Relaxed structures: GaP

In GaP, a fraction x of the P atoms was replaced by N. Every composition used one cell of 12 atoms with 6 of these sites, and the atoms and the lattice relaxed.

GaP (C2/m), relaxed in PBEsol:
{"group": "C2/m", "cell": {"a": 6.632, "b": 3.829, "c": 6.731, "beta": 109.16}, "sites": [["Ga", "4i", 0.0643, 0.5, 0.6926], ["P", "4i", 0.0577, 0, 0.1734]]}

Ga3PN2 (P-1), relaxed in PBEsol:
{"group": "P-1", "cell": {"a": 5.839, "b": 5.848, "c": 6.064, "alpha": 80.94, "beta": 71.83, "gamma": 60.08}, "sites": [["Ga", "2i", 0.1187, 0.6823, 0.7114], ["Ga", "2i", 0.235, 0.7064, 0.2878], ["Ga", "2i", 0.3913, 0.0295, 0.7124], ["N", "2i", 0.0414, 0.0015, 0.8684], ["N", "2i", 0.385, 0.3381, 0.8219], ["P", "2i", 0.2924, 0.3344, 0.1258]]}
